Crystal record: Na2FeO2F (P-3m1)

The starting structure is that of Li2CoO2F (P-3m1), with Co replaced by Fe, and Li replaced by Na.

Method
VASP relaxed the atoms and the lattice in PBE+U, with PBE PAW potentials (O, F, Na_pv, Fe_pv), a 520 eV cutoff, Gaussian smearing of 0.05 eV, U = 5.3 eV on Fe d and 7×4×2 k-points along the computed cell's own vectors. r2SCAN was run once at that geometry, with no U, from the same starting spins. The spins are collinear and spin–orbit coupling is left out, so no moment has an orbital part. An atom's moment is the part within a sphere round it, so the atoms' moments needn't add up to the cell's. In a test, such moments on V to Ni lay typically 0.2 to 0.4 μB from measured ordered moments. In a test, a search of spin orders like the one below ended with antiparallel spins for three in four known antiferromagnets, and with parallel ones for seven in eight ferromagnets.

Computing times, on virtual CPUs of a shared server
Method | k-points | Work | Runs | Total CPU time
PBE+U (VASP) | 7×4×2 | 1 cell of 24 atoms, relaxed | 8 | 5.1 h
r2SCAN (VASP) | 7×4×2 | 1 cell of 24 atoms, fixed geometry | 1 | 2 h
A total includes any relaxation, mostly from another method's geometry, and further runs for band edges, spin states, other properties or references, whose cells and meshes can differ.

The PBE+U formation energy is against the pure elements, each relaxed by the same method but with no U on Fe. It includes the fitted corrections of Wang et al. (2021) that the Materials Project uses: −0.687 eV for each O, −0.462 eV for each F and −2.256 eV for each Fe. In a test on known compounds, such values lay typically 0.05 eV per atom from measured enthalpies, and over 0.18 in one case of ten. It doesn't show whether the crystal is stable against other compounds.

Structure
The crystal is trigonal (P-3m1). Its 24-atom cell in fractional coordinates:
a, b, c = 3.101, 5.372, 16.421 Å; α, β, γ = 90°, 90°, 90°
O 0.5 0.1667 0.0985
O 0 0.3333 0.9015
O 0 0 0.229
O 0 0 0.771
O 0 0.6667 0.0985
O 0.5 0.8333 0.9015
O 0.5 0.5 0.229
O 0.5 0.5 0.771
F 0.5 0.1667 0.5862
F 0 0.3333 0.4138
F 0 0.6667 0.5862
F 0.5 0.8333 0.4138
Na 0.5 0.1667 0.3275
Na 0 0.3333 0.6725
Na 0 0 0
Na 0 0 0.5
Na 0 0.6667 0.3275
Na 0.5 0.8333 0.6725
Na 0.5 0.5 0
Na 0.5 0.5 0.5
Fe 0.5 0.1667 0.8363
Fe 0 0.3333 0.1637
Fe 0 0.6667 0.8363
Fe 0.5 0.8333 0.1637

Spin moments in μB, in the same order of atoms:
PBE+U: −0.09 0.09 0.09 0.09 0.09 −0.09 −0.09 −0.09 0.00 0.00 0.00 0.00 0.00 0.00 −0.01 0.00 0.00 0.00 0.01 0.00 4.28 −4.28 −4.28 4.28
r2SCAN: −0.11 0.11 0.11 0.11 0.11 −0.11 −0.11 −0.11 0.00 0.00 0.00 0.00 0.00 0.00 −0.01 0.00 0.00 0.00 0.01 0.00 4.10 −4.10 −4.10 4.10

Results
Property | Method and value
Net spin moment of the 24-atom cell | PBE+U gives 0.00 μB, r2SCAN gives 0.00 μB
Formation energy | PBE+U gives −2.179 eV/atom
Volume | PBE+U gives 11.40 Å³ per atom

In PBE+U the state given has antiparallel spins that cancel, and a gap at the computed k-points. Its spins started with sizes of 5 μB on Fe. The cell was doubled to hold this order. The crystal was first relaxed from a start with parallel spins, and two other patterns of signs were then tried at that geometry. The lower lay 5 meV per atom of Fe below the first state, so it was relaxed in its turn and is the one given. The first had parallel spins, with a net moment of 20.00 μB for this cell. So small a difference leaves the true order open. The relaxation kept the symmetry of the atoms and their starting spins. Any distortions of under 0.02 Å were then averaged out.